Relaxed structures from a DFT study of interstitial Cr in HfO2 (P21/c)

They can include metastable forms and reference structures, such as a clean host or a free molecule. Learned potentials proposed many of the starting structures, and made any amorphous part.

A periodic cell (CrHf24O48, charge +2, net moment 4 μB), relaxed in HSE06:
73
Lattice="5.9776 -5.1817 -5.2301 5.9776 5.1817 -5.2301 3.3847 0 10.4407" pbc="T T T"
O 8.466 0.878 -7.015
Hf 10.146 -0.22 -6.704
Hf 7.271 -2.742 -6.328
Hf 7.304 2.385 -6.33
O 9.014 -1.742 -6.012
O 10.86 1.25 -5.308
O 6.252 -1.245 -5.163
O 11.346 -1.269 -5.104
O 6.218 3.942 -5.084
O 8.026 -3.477 -4.376
O 8.101 1.764 -4.441
Hf 9.817 -2.353 -4.12
Hf 9.855 2.748 -4.142
Hf 6.972 0.229 -3.772
Hf 12.028 0.198 -3.692
Hf 6.644 -4.983 -3.54
O 8.661 -0.843 -3.452
O 5.379 1.331 -2.785
O 5.221 -3.812 -2.661
O 10.447 1.324 -2.721
O 5.926 -1.388 -2.597
O 10.931 -1.344 -2.503
O 5.753 3.839 -2.458
O 7.582 -4.362 -1.78
O 7.616 0.836 -1.819
O 12.747 0.86 -1.806
Hf 4.502 -0.23 -1.735
O 2.579 0.858 -1.744
Hf 9.359 -0.215 -1.52
Hf 14.455 -0.213 -1.532
Hf 6.488 -2.814 -1.053
Hf 6.489 2.375 -1.077
O 8.211 -1.756 -0.83
O 3.094 -1.64 -0.812
O 8.198 3.443 -0.848
O 4.868 1.216 -0.145
O 9.997 1.259 -0.126
Cr 2.684 0.074 0.046
O 5.42 -1.27 0.055
O 10.497 -1.254 0.104
O 7.203 -3.454 0.822
O 7.183 1.742 0.798
O 12.298 1.743 0.79
Hf 8.929 -2.375 1.077
Hf 8.927 2.803 1.071
Hf 6.037 0.206 1.511
Hf 11.135 0.225 1.501
O 7.755 -0.851 1.775
O 2.591 -0.835 1.755
O 12.865 -0.845 1.802
O 7.773 4.319 1.8
O 9.608 -3.837 2.514
O 4.436 1.326 2.485
O 9.566 1.353 2.481
O 4.912 -1.339 2.692
O 10.054 -1.319 2.699
O 10.077 3.864 2.728
O 6.746 0.862 3.403
Hf 3.378 -0.197 3.698
Hf 8.475 -0.189 3.668
Hf 5.592 -2.804 4.129
Hf 5.584 2.373 4.135
O 7.32 -1.727 4.378
O 7.314 3.443 4.406
O 9.117 -3.92 5.14
O 4.018 1.244 5.114
O 9.161 1.273 5.078
O 4.515 -1.245 5.331
O 6.318 1.72 6.045
Hf 8.045 -2.384 6.243
Hf 8.017 2.802 6.282
Hf 5.155 0.198 6.75
O 6.925 -0.851 6.993

A periodic cell (CrHf24O48, charge +1, net moment 3 μB), relaxed in HSE06:
73
Lattice="5.9776 -5.1817 -5.2301 5.9776 5.1817 -5.2301 3.3847 0 10.4407" pbc="T T T"
O 8.465 0.863 -7.02
Hf 10.173 -0.212 -6.727
Hf 7.281 -2.75 -6.319
Hf 7.3 2.371 -6.32
O 9.03 -1.737 -6.031
O 10.861 1.259 -5.318
O 6.252 -1.253 -5.15
O 11.357 -1.246 -5.114
O 6.192 3.906 -5.096
O 8.043 -3.437 -4.381
O 8.086 1.748 -4.432
Hf 9.816 -2.36 -4.139
Hf 9.84 2.756 -4.147
Hf 6.947 0.218 -3.744
Hf 12.027 0.205 -3.698
Hf 6.72 -4.986 -3.581
O 8.658 -0.839 -3.449
O 5.373 1.342 -2.768
O 5.232 -3.81 -2.673
O 10.45 1.328 -2.726
O 5.911 -1.377 -2.57
O 10.932 -1.343 -2.509
O 5.762 3.838 -2.47
O 7.6 -4.348 -1.779
O 7.629 0.848 -1.813
O 2.561 0.87 -1.769
O 12.748 0.86 -1.806
Hf 4.428 -0.203 -1.674
Hf 9.359 -0.215 -1.528
Hf 14.46 -0.216 -1.528
Hf 6.473 -2.806 -1.076
Hf 6.489 2.383 -1.084
O 3.081 -1.703 -0.828
O 8.206 -1.747 -0.828
O 8.203 3.452 -0.833
O 4.917 1.273 -0.134
O 10.003 1.259 -0.125
Cr 2.622 0.031 0.019
O 5.412 -1.263 0.073
O 10.493 -1.255 0.103
O 7.199 -3.45 0.817
O 7.206 1.739 0.804
O 12.3 1.742 0.795
Hf 8.924 -2.376 1.077
Hf 8.93 2.806 1.075
Hf 6.034 0.214 1.507
Hf 11.137 0.222 1.505
O 2.606 -0.865 1.775
O 7.753 -0.854 1.778
O 12.86 -0.85 1.794
O 7.772 4.322 1.8
O 9.596 -3.841 2.507
O 4.441 1.327 2.485
O 9.566 1.348 2.484
O 4.93 -1.337 2.7
O 10.051 -1.324 2.703
O 10.076 3.859 2.727
O 6.75 0.862 3.405
Hf 3.381 -0.202 3.696
Hf 8.473 -0.2 3.674
Hf 5.598 -2.804 4.13
Hf 5.585 2.373 4.131
O 7.323 -1.73 4.387
O 7.301 3.446 4.403
O 9.114 -3.918 5.125
O 4.017 1.246 5.111
O 9.146 1.252 5.088
O 4.522 -1.246 5.331
O 6.316 1.722 6.036
Hf 8.056 -2.382 6.275
Hf 8.023 2.801 6.293
Hf 5.158 0.202 6.746
O 6.916 -0.847 6.989

A periodic cell (CrHf24O48, net moment 2 μB), relaxed in HSE06:
73
Lattice="5.9776 -5.1817 -5.2301 5.9776 5.1817 -5.2301 3.3847 0 10.4407" pbc="T T T"
O 8.44 0.83 -7.009
Hf 10.158 -0.229 -6.712
Hf 7.254 -2.856 -6.268
Hf 7.284 2.351 -6.328
O 9.015 -1.745 -6.007
O 10.853 1.249 -5.307
O 6.222 -1.255 -5.144
O 11.359 -1.245 -5.109
O 6.185 3.864 -5.085
O 8.037 -3.457 -4.368
O 8.075 1.731 -4.442
Hf 9.814 2.772 -4.157
Hf 9.806 -2.355 -4.147
Hf 6.924 0.203 -3.753
Hf 12.025 0.211 -3.685
Hf 6.69 -4.971 -3.624
O 8.642 -0.851 -3.44
O 5.386 1.344 -2.781
O 10.438 1.333 -2.725
O 5.21 -3.807 -2.647
O 5.898 -1.372 -2.563
O 10.922 -1.34 -2.512
O 5.748 3.845 -2.468
O 2.65 0.936 -1.854
O 7.587 -4.334 -1.803
O 7.627 0.853 -1.818
O 12.745 0.867 -1.8
Hf 4.397 -0.182 -1.662
Hf 9.347 -0.219 -1.53
Hf 14.504 -0.2 -1.511
Hf 6.45 -2.809 -1.075
Hf 6.486 2.385 -1.097
O 3.075 -1.734 -0.853
O 8.188 -1.741 -0.823
O 8.194 3.464 -0.834
Cr 2.515 0.014 -0.07
O 4.938 1.282 -0.141
O 9.981 1.252 -0.129
O 5.402 -1.267 0.08
O 10.489 -1.258 0.095
O 7.199 -3.459 0.811
O 7.213 1.736 0.796
O 12.242 1.764 0.825
Hf 8.926 -2.379 1.076
Hf 8.927 2.814 1.077
Hf 6.032 0.218 1.498
Hf 11.12 0.205 1.512
O 2.568 -0.866 1.746
O 7.73 -0.873 1.777
O 12.849 -0.854 1.796
O 7.769 4.318 1.811
O 9.572 -3.872 2.5
O 4.436 1.326 2.471
O 9.552 1.336 2.482
O 10.022 -1.354 2.691
O 4.903 -1.331 2.693
O 10.089 3.844 2.715
O 6.748 0.862 3.388
Hf 3.361 -0.192 3.679
Hf 8.474 -0.232 3.675
Hf 5.58 -2.808 4.135
Hf 5.596 2.376 4.116
O 7.283 -1.714 4.398
O 7.306 3.452 4.4
O 9.129 1.235 5.081
O 4.009 1.255 5.094
O 8.948 -3.888 5.189
O 4.506 -1.239 5.32
O 6.311 1.718 6
Hf 8.027 -2.375 6.299
Hf 8.013 2.797 6.295
Hf 5.158 0.211 6.735
O 6.898 -0.832 6.988

A periodic cell (CrHf24O48, charge -1, net moment 1 μB), relaxed in HSE06:
73
Lattice="5.9776 -5.1817 -5.2301 5.9776 5.1817 -5.2301 3.3847 0 10.4407" pbc="T T T"
O 8.443 0.857 -7.016
Hf 10.165 -0.211 -6.713
Hf 7.278 -2.857 -6.266
Hf 7.291 2.371 -6.302
O 9.01 -1.727 -6.012
O 10.862 1.261 -5.319
O 6.225 -1.253 -5.168
O 11.358 -1.226 -5.109
O 6.102 3.846 -5.082
O 8.072 1.762 -4.446
O 8.025 -3.396 -4.324
Hf 9.807 -2.334 -4.138
Hf 6.931 0.22 -3.777
Hf 6.708 -5.004 -3.656
Hf 12.011 0.237 -3.693
O 8.673 -0.793 -3.468
O 5.392 1.336 -2.789
O 5.206 -3.82 -2.672
O 10.453 1.357 -2.717
O 5.929 -1.391 -2.618
O 10.923 -1.34 -2.511
O 5.715 3.833 -2.461
O 7.582 -4.373 -1.798
O 7.615 0.837 -1.814
O 2.66 0.911 -1.801
O 12.751 0.881 -1.809
Hf 4.427 -0.211 -1.653
Hf 9.349 -0.207 -1.539
Hf 14.478 -0.217 -1.509
Hf 6.463 -2.822 -1.118
Hf 6.476 2.382 -1.099
O 8.245 -1.784 -0.869
O 3.064 -1.695 -0.846
O 8.184 3.453 -0.805
O 4.922 1.331 -0.156
O 9.973 1.253 -0.124
O 5.58 -1.294 0.004
O 10.488 -1.253 0.101
Cr 2.695 0.071 0.068
O 7.218 -3.477 0.796
O 7.186 1.726 0.797
O 12.255 1.743 0.808
Hf 3.866 -2.315 1.026
Hf 8.92 -2.379 1.07
Hf 8.895 2.8 1.086
Hf 5.953 0.189 1.472
Hf 11.113 0.211 1.517
O 2.494 -0.922 1.827
O 7.727 -0.88 1.768
O 12.823 -0.864 1.806
O 7.751 4.312 1.822
O 9.591 -3.877 2.513
O 4.401 1.334 2.482
O 9.544 1.334 2.483
O 10.026 -1.362 2.696
O 4.923 -1.315 2.705
O 10.071 3.842 2.727
O 6.733 0.865 3.376
Hf 3.341 -0.208 3.689
Hf 8.457 -0.228 3.654
Hf 5.573 -2.808 4.134
Hf 5.575 2.357 4.116
O 7.274 -1.705 4.402
O 7.263 3.454 4.407
O 4.011 1.235 5.11
O 9.119 1.234 5.074
O 8.969 -3.888 5.151
O 4.494 -1.255 5.338
O 6.299 1.695 6.008
Hf 8.047 -2.381 6.286
Hf 7.986 2.788 6.312
Hf 5.155 0.188 6.757
O 6.896 -0.857 7.003

A periodic cell (CrHf24O48, charge -2, net moment 2 μB), relaxed in HSE06:
73
Lattice="5.9776 -5.1817 -5.2301 5.9776 5.1817 -5.2301 3.3847 0 10.4407" pbc="T T T"
O 8.427 0.78 -7.017
Hf 10.209 -0.191 -6.749
Hf 7.309 -2.792 -6.298
Hf 7.324 2.359 -6.309
O 9.046 -1.725 -6.037
O 10.888 1.248 -5.349
O 6.223 -1.223 -5.152
O 11.377 -1.208 -5.123
O 6.187 3.913 -5.12
O 8.03 1.763 -4.443
O 7.92 -3.244 -4.274
Hf 9.774 -2.251 -4.129
Hf 6.876 0.259 -3.716
Hf 11.994 0.263 -3.708
O 8.635 -0.725 -3.442
O 5.234 -3.828 -2.706
O 5.314 1.345 -2.73
O 10.462 1.375 -2.723
O 5.853 -1.354 -2.579
O 10.924 -1.295 -2.496
O 5.746 3.832 -2.48
O 7.588 -4.397 -1.775
O 2.511 0.891 -1.801
O 7.609 0.877 -1.796
O 12.754 0.885 -1.808
Hf 4.254 -0.25 -1.518
Hf 9.339 -0.173 -1.54
Hf 14.454 -0.219 -1.531
Hf 6.474 -2.808 -1.143
Hf 6.415 2.362 -1.055
O 3.136 -1.919 -0.988
O 8.262 -1.78 -0.884
O 8.151 3.439 -0.774
O 4.825 1.313 -0.1
O 9.982 1.257 -0.11
O 5.638 -1.342 0.01
O 10.493 -1.252 0.112
O 7.234 -3.484 0.78
Cr 3.297 0.387 0.84
O 7.16 1.717 0.811
O 12.295 1.724 0.815
Hf 3.87 -2.267 0.968
Hf 8.914 -2.379 1.066
Hf 8.866 2.791 1.098
Hf 5.926 0.159 1.508
Hf 11.128 0.208 1.518
Hf 0.833 0.206 1.56
O 7.737 -0.912 1.802
O 12.849 -0.859 1.778
O 7.727 4.313 1.818
O 2.473 -1.028 1.89
O 9.555 -3.852 2.495
O 9.548 1.327 2.489
O 4.396 1.388 2.524
O 10.05 -1.355 2.714
O 10.041 3.848 2.732
O 4.956 -1.327 2.798
O 6.735 0.864 3.418
Hf 3.342 -0.25 3.72
Hf 8.45 -0.218 3.668
Hf 5.573 -2.809 4.145
Hf 5.57 2.369 4.127
O 7.298 -1.726 4.416
O 7.282 3.457 4.404
O 9.107 -3.918 5.091
O 4.019 1.225 5.121
O 9.088 1.257 5.095
O 4.474 -1.276 5.366
O 6.305 1.732 6.027
Hf 8.059 -2.354 6.303
Hf 8.034 2.799 6.305
Hf 5.15 0.208 6.761
O 6.859 -0.864 6.99

A periodic cell (CrHf24O48, net moment 2 μB), relaxed in HSE06:
73
Lattice="5.9776 -5.1817 -5.2301 5.9776 5.1817 -5.2301 3.3847 0 10.4407" pbc="T T T"
O 8.432 0.834 -7.006
Hf 10.162 -0.214 -6.72
Hf 7.262 -2.784 -6.307
Hf 7.287 2.368 -6.315
O 9.022 -1.754 -6.043
O 10.85 1.255 -5.308
O 6.237 -1.257 -5.161
O 11.349 -1.24 -5.113
O 6.14 3.878 -5.088
O 8.042 -3.446 -4.393
O 8.065 1.754 -4.426
Hf 9.8 -2.369 -4.154
Hf 9.826 2.783 -4.163
Hf 6.926 0.212 -3.75
Hf 12.014 0.21 -3.695
Hf 6.683 -4.977 -3.593
O 8.656 -0.833 -3.464
O 5.375 1.347 -2.776
O 5.177 -3.806 -2.655
O 10.438 1.338 -2.728
O 5.934 -1.377 -2.586
O 10.921 -1.346 -2.512
O 5.734 3.833 -2.464
O 7.579 -4.345 -1.79
O 7.626 0.846 -1.819
O 2.573 0.865 -1.779
O 12.735 0.858 -1.802
Hf 4.427 -0.207 -1.646
Hf 9.348 -0.219 -1.537
Hf 14.464 -0.219 -1.519
Hf 6.443 -2.802 -1.089
Hf 6.491 2.389 -1.101
O 8.204 -1.755 -0.837
O 3.067 -1.736 -0.844
O 8.199 3.461 -0.826
O 4.969 1.303 -0.151
O 9.988 1.255 -0.13
Cr 2.568 0 -0.003
O 5.466 -1.279 0.07
O 10.484 -1.257 0.101
O 7.195 -3.46 0.812
O 7.214 1.736 0.802
O 12.27 1.751 0.807
Hf 8.911 -2.379 1.07
Hf 8.921 2.807 1.076
Hf 6.006 0.217 1.49
Hf 11.124 0.217 1.508
O 2.559 -0.867 1.771
O 7.737 -0.859 1.772
O 12.844 -0.85 1.791
O 7.761 4.319 1.806
O 9.584 -3.852 2.505
O 4.42 1.328 2.48
O 9.552 1.344 2.482
O 4.911 -1.332 2.697
O 10.034 -1.34 2.7
O 10.074 3.852 2.722
O 6.734 0.861 3.394
Hf 3.356 -0.194 3.681
Hf 8.459 -0.211 3.666
Hf 5.583 -2.805 4.131
Hf 5.573 2.372 4.125
O 7.298 -1.722 4.39
O 7.279 3.445 4.4
O 9.032 -3.904 5.13
O 4.003 1.243 5.104
O 9.123 1.239 5.084
O 4.513 -1.245 5.328
O 6.297 1.717 6.027
Hf 8.051 -2.382 6.29
Hf 8.004 2.792 6.301
Hf 5.16 0.193 6.75
O 6.913 -0.841 6.994

A periodic cell (CrHf24O48, charge -2), relaxed in HSE06:
73
Lattice="5.9776 -5.1817 -5.2301 5.9776 5.1817 -5.2301 3.3847 0 10.4407" pbc="T T T"
O 8.412 0.761 -7.003
Hf 10.213 -0.185 -6.746
Hf 7.312 -2.793 -6.27
Hf 7.323 2.354 -6.315
O 9.05 -1.734 -6.056
O 10.89 1.259 -5.342
O 6.212 -1.214 -5.159
O 11.386 -1.198 -5.131
O 6.189 3.912 -5.131
O 8.022 1.787 -4.441
O 7.864 -3.194 -4.245
Hf 9.775 -2.266 -4.141
Hf 6.884 0.257 -3.725
Hf 11.989 0.263 -3.71
O 8.646 -0.711 -3.452
O 5.228 -3.823 -2.7
O 5.318 1.336 -2.73
O 10.462 1.369 -2.723
O 5.87 -1.359 -2.585
O 10.929 -1.33 -2.489
O 5.744 3.829 -2.487
O 7.583 -4.405 -1.773
O 7.609 0.869 -1.796
O 12.752 0.881 -1.8
O 2.489 0.774 -1.584
Hf 4.293 -0.274 -1.495
Hf 9.345 -0.179 -1.55
Hf 14.45 -0.225 -1.526
Hf 6.486 -2.82 -1.148
Hf 6.439 2.382 -1.071
O 3.165 -1.956 -1.022
O 8.27 -1.788 -0.886
O 8.175 3.436 -0.778
O 4.867 1.34 -0.133
O 9.984 1.257 -0.113
O 5.646 -1.341 -0.001
O 10.494 -1.25 0.116
O 7.24 -3.488 0.787
Cr 3.264 0.496 0.765
O 7.165 1.722 0.812
O 12.285 1.74 0.827
Hf 3.846 -2.227 0.95
Hf 8.921 -2.383 1.07
Hf 8.87 2.798 1.089
Hf 0.831 0.202 1.548
Hf 5.915 0.165 1.484
Hf 11.129 0.206 1.522
O 7.732 -0.901 1.791
O 12.858 -0.844 1.772
O 7.73 4.313 1.826
O 2.467 -0.995 1.896
O 9.591 -3.859 2.509
O 4.34 1.323 2.47
O 9.543 1.328 2.487
O 10.04 -1.357 2.712
O 10.044 3.84 2.725
O 4.959 -1.338 2.758
O 6.708 0.866 3.413
Hf 3.35 -0.24 3.672
Hf 8.444 -0.218 3.659
Hf 5.57 -2.808 4.142
Hf 5.563 2.365 4.144
O 7.29 -1.721 4.415
O 7.274 3.444 4.418
O 9.088 -3.919 5.094
O 4.026 1.23 5.123
O 9.082 1.26 5.091
O 4.499 -1.259 5.362
O 6.288 1.742 6.088
Hf 8.057 -2.357 6.301
Hf 8.036 2.798 6.314
Hf 5.146 0.178 6.778
O 6.881 -0.837 7.004

A periodic cell (CrHf24O48, charge -1, net moment 3 μB), relaxed in HSE06:
73
Lattice="5.9776 -5.1817 -5.2301 5.9776 5.1817 -5.2301 3.3847 0 10.4407" pbc="T T T"
O 8.429 0.826 -7.007
Hf 10.163 -0.214 -6.709
Hf 7.273 -2.87 -6.257
Hf 7.281 2.357 -6.314
O 9.018 -1.749 -6.022
O 10.859 1.26 -5.314
O 6.228 -1.26 -5.158
O 11.357 -1.227 -5.107
O 6.127 3.845 -5.081
O 8.038 -3.434 -4.351
O 8.069 1.749 -4.448
Hf 9.805 -2.358 -4.154
Hf 6.927 0.213 -3.762
Hf 12.009 0.235 -3.692
Hf 6.697 -4.988 -3.629
O 8.661 -0.824 -3.464
O 5.39 1.341 -2.782
O 5.188 -3.807 -2.654
O 10.445 1.365 -2.728
O 5.923 -1.377 -2.589
O 10.925 -1.337 -2.512
O 5.719 3.837 -2.458
O 7.589 -4.348 -1.801
O 2.65 0.912 -1.818
O 7.634 0.852 -1.826
O 12.744 0.874 -1.8
Hf 4.415 -0.198 -1.609
Hf 9.354 -0.21 -1.544
Hf 14.488 -0.21 -1.507
Hf 6.456 -2.813 -1.104
Hf 6.5 2.394 -1.11
O 3.069 -1.746 -0.885
O 8.229 -1.761 -0.849
O 8.197 3.471 -0.807
O 4.982 1.341 -0.16
O 9.978 1.253 -0.129
O 5.553 -1.298 0.036
Cr 2.574 0.001 0.001
O 10.493 -1.254 0.1
O 7.219 -3.474 0.801
O 7.213 1.729 0.798
O 12.247 1.756 0.817
Hf 3.839 -2.31 1.016
Hf 8.922 -2.379 1.071
Hf 8.91 2.812 1.085
Hf 5.977 0.207 1.477
Hf 11.117 0.209 1.514
O 2.481 -0.916 1.814
O 7.728 -0.876 1.771
O 12.835 -0.855 1.799
O 7.755 4.316 1.822
O 9.583 -3.876 2.512
O 4.413 1.339 2.482
O 9.547 1.335 2.482
O 10.027 -1.367 2.7
O 4.913 -1.308 2.692
O 10.078 3.841 2.721
O 6.738 0.864 3.38
Hf 3.35 -0.196 3.678
Hf 8.461 -0.234 3.661
Hf 5.572 -2.805 4.13
Hf 5.581 2.367 4.116
O 7.276 -1.708 4.401
O 7.277 3.451 4.404
O 4.01 1.243 5.103
O 9.114 1.227 5.078
O 8.95 -3.886 5.161
O 4.507 -1.244 5.33
O 6.3 1.708 6.01
Hf 8.04 -2.372 6.303
Hf 7.996 2.789 6.311
Hf 5.165 0.193 6.755
O 6.904 -0.839 7.006

A periodic cell (CrHf24O48, charge +6), relaxed in DD-RSH-CAM:
73
Lattice="5.9776 -5.1817 -5.2301 5.9776 5.1817 -5.2301 3.3847 0 10.4407" pbc="T T T"
O 8.445 0.93 -7
Hf 10.078 -0.235 -6.702
O 8.985 -1.81 -5.963
O 10.874 1.222 -5.31
O 6.229 -1.229 -5.18
O 11.325 -1.34 -5.123
O 6.209 3.969 -5.106
O 8.121 1.84 -4.468
O 8.033 -3.645 -4.448
Hf 9.927 2.661 -4.153
Hf 9.868 -2.249 -4.034
Hf 7.01 0.268 -3.795
Hf 12.063 0.188 -3.687
Hf 6.513 -5.007 -3.572
O 8.655 -0.837 -3.457
O 5.181 -3.835 -2.66
O 5.984 -1.446 -2.677
O 5.338 1.308 -2.689
O 10.471 1.322 -2.717
O 10.93 -1.301 -2.484
O 5.719 3.841 -2.487
O 7.618 -4.378 -1.935
O 7.625 0.857 -1.881
O 12.783 0.908 -1.86
Hf 4.615 -0.362 -1.849
Hf 9.35 -0.2 -1.495
Hf 14.44 -0.209 -1.543
O 2.43 0.743 -1.494
Hf 6.604 2.462 -1.163
Hf 6.544 -2.864 -1.07
O 8.229 3.472 -0.937
O 8.22 -1.758 -0.831
O 3.015 -1.328 -0.682
O 9.963 1.265 -0.118
O 5.449 -1.34 -0.005
O 4.413 0.896 0.025
O 10.485 -1.256 0.115
Cr 2.896 0.272 0.07
O 7.264 -3.537 0.741
O 7.018 1.701 0.682
O 12.283 1.703 0.741
Hf 8.933 -2.385 1.065
Hf 8.888 2.765 1.066
O 2.666 -0.661 1.49
Hf 11.114 0.23 1.505
Hf 6.087 0.13 1.601
O 7.73 -0.91 1.83
O 12.817 -0.865 1.85
O 7.747 4.254 1.815
O 9.665 -3.841 2.504
O 4.447 1.374 2.506
O 9.52 1.36 2.492
O 4.826 -1.317 2.663
O 10.011 -1.284 2.688
O 10.052 3.857 2.711
O 6.743 0.881 3.4
Hf 8.455 -0.169 3.697
Hf 3.419 -0.109 3.72
Hf 5.573 -2.815 4.126
Hf 10.566 -2.63 4.07
Hf 10.605 2.4 4.109
Hf 5.592 2.412 4.16
O 7.256 -1.672 4.423
O 7.302 3.459 4.457
O 9.121 -3.88 5.135
O 4.044 1.244 5.116
O 9.163 1.296 5.118
O 4.457 -1.26 5.33
O 6.313 1.666 6.104
Hf 7.999 -2.421 6.199
Hf 7.961 2.788 6.302
Hf 5.092 0.135 6.702
O 6.859 -0.929 7.099

A periodic cell (CrHf24O48, charge +5, net moment 1 μB), relaxed in DD-RSH-CAM:
73
Lattice="5.9776 -5.1817 -5.2301 5.9776 5.1817 -5.2301 3.3847 0 10.4407" pbc="T T T"
O 8.459 0.906 -6.994
Hf 10.105 -0.238 -6.703
Hf 7.292 2.419 -6.325
O 9 -1.806 -6.003
O 10.901 1.213 -5.304
O 6.232 -1.214 -5.168
O 11.326 -1.349 -5.128
O 6.275 4.015 -5.12
O 8.059 -3.561 -4.402
O 8.133 1.823 -4.445
Hf 9.936 2.675 -4.175
Hf 9.841 -2.301 -4.06
Hf 7.009 0.267 -3.775
Hf 12.059 0.174 -3.684
Hf 6.536 -4.951 -3.567
O 8.67 -0.83 -3.467
O 5.353 1.322 -2.682
O 10.485 1.317 -2.719
O 5.191 -3.809 -2.647
O 5.993 -1.433 -2.645
O 10.938 -1.319 -2.488
O 5.75 3.858 -2.496
O 7.621 -4.387 -1.895
O 7.633 0.85 -1.857
Hf 4.623 -0.357 -1.778
O 12.783 0.891 -1.842
Hf 9.366 -0.203 -1.507
Hf 14.463 -0.203 -1.544
O 2.371 0.669 -1.492
Hf 6.598 2.462 -1.153
Hf 6.562 -2.856 -1.053
O 8.237 3.465 -0.924
O 8.249 -1.768 -0.828
O 3.135 -1.488 -0.736
O 9.981 1.265 -0.122
O 5.513 -1.33 0.032
O 4.404 0.922 0.019
O 10.503 -1.25 0.12
Cr 2.818 0.209 0.066
O 7.037 1.713 0.696
O 7.273 -3.527 0.77
O 12.28 1.737 0.763
Hf 8.941 -2.372 1.082
Hf 8.905 2.767 1.069
O 2.639 -0.698 1.494
Hf 11.133 0.23 1.509
Hf 6.068 0.149 1.585
O 7.743 -0.883 1.825
O 12.855 -0.84 1.829
O 7.761 4.26 1.815
O 9.665 -3.832 2.517
O 4.458 1.361 2.531
O 9.548 1.362 2.489
O 4.831 -1.321 2.665
O 10.029 -1.286 2.701
O 10.067 3.854 2.7
O 6.757 0.889 3.406
Hf 8.473 -0.152 3.692
Hf 3.428 -0.113 3.729
Hf 5.586 -2.812 4.122
Hf 10.58 -2.642 4.109
Hf 5.606 2.415 4.164
O 7.272 -1.67 4.415
O 7.337 3.458 4.457
O 9.105 -3.861 5.147
O 4.06 1.246 5.13
O 9.19 1.32 5.117
O 4.474 -1.252 5.331
O 6.327 1.698 6.117
Hf 7.999 -2.384 6.218
Hf 7.997 2.793 6.303
Hf 5.115 0.147 6.714
O 6.898 -0.865 7.084

A periodic cell (CrHf24O48, charge +4, net moment 2 μB), relaxed in DD-RSH-CAM:
73
Lattice="5.9776 -5.1817 -5.2301 5.9776 5.1817 -5.2301 3.3847 0 10.4407" pbc="T T T"
O 8.466 0.906 -7.01
Hf 10.116 -0.228 -6.702
Hf 7.305 2.414 -6.325
O 9.001 -1.773 -5.999
O 10.887 1.219 -5.303
O 6.239 -1.223 -5.169
O 11.329 -1.34 -5.122
O 6.288 4.01 -5.111
O 8.048 -3.535 -4.404
O 8.125 1.797 -4.446
Hf 9.906 2.702 -4.162
Hf 9.828 -2.309 -4.07
Hf 6.995 0.252 -3.776
Hf 12.044 0.181 -3.686
Hf 6.584 -4.959 -3.545
O 8.659 -0.836 -3.453
O 5.209 -3.812 -2.652
O 5.36 1.324 -2.708
O 10.47 1.321 -2.717
O 5.958 -1.412 -2.63
O 10.935 -1.325 -2.489
O 5.752 3.855 -2.486
O 7.609 -4.378 -1.842
Hf 4.556 -0.323 -1.781
O 7.625 0.845 -1.846
O 12.771 0.877 -1.833
O 2.452 0.731 -1.586
Hf 9.363 -0.208 -1.509
Hf 14.463 -0.203 -1.543
Hf 6.572 2.439 -1.133
Hf 6.529 -2.839 -1.047
O 8.221 3.449 -0.914
O 8.232 -1.763 -0.825
O 3.117 -1.526 -0.748
O 9.983 1.262 -0.12
O 5.485 -1.316 0.043
O 4.472 0.973 0.003
O 10.502 -1.252 0.115
Cr 2.832 0.201 0.07
O 7.061 1.723 0.718
O 7.246 -3.5 0.792
O 12.292 1.733 0.764
Hf 8.934 -2.371 1.078
Hf 8.909 2.778 1.069
Hf 11.135 0.228 1.507
O 2.642 -0.736 1.572
Hf 6.052 0.159 1.571
O 7.749 -0.867 1.808
O 12.86 -0.844 1.824
O 7.76 4.277 1.807
O 9.638 -3.832 2.513
O 4.454 1.357 2.533
O 9.554 1.36 2.484
O 4.865 -1.329 2.681
O 10.038 -1.296 2.698
O 10.064 3.854 2.707
O 6.757 0.882 3.406
Hf 8.476 -0.163 3.683
Hf 3.416 -0.135 3.717
Hf 5.589 -2.812 4.126
Hf 10.607 -2.679 4.105
Hf 5.601 2.4 4.162
O 7.292 -1.696 4.397
O 7.34 3.454 4.447
O 9.115 -3.884 5.141
O 4.053 1.244 5.131
O 9.186 1.312 5.105
O 4.476 -1.253 5.333
O 6.329 1.708 6.101
Hf 8.025 -2.393 6.217
Hf 8.008 2.797 6.294
Hf 5.125 0.163 6.734
O 6.904 -0.872 7.036
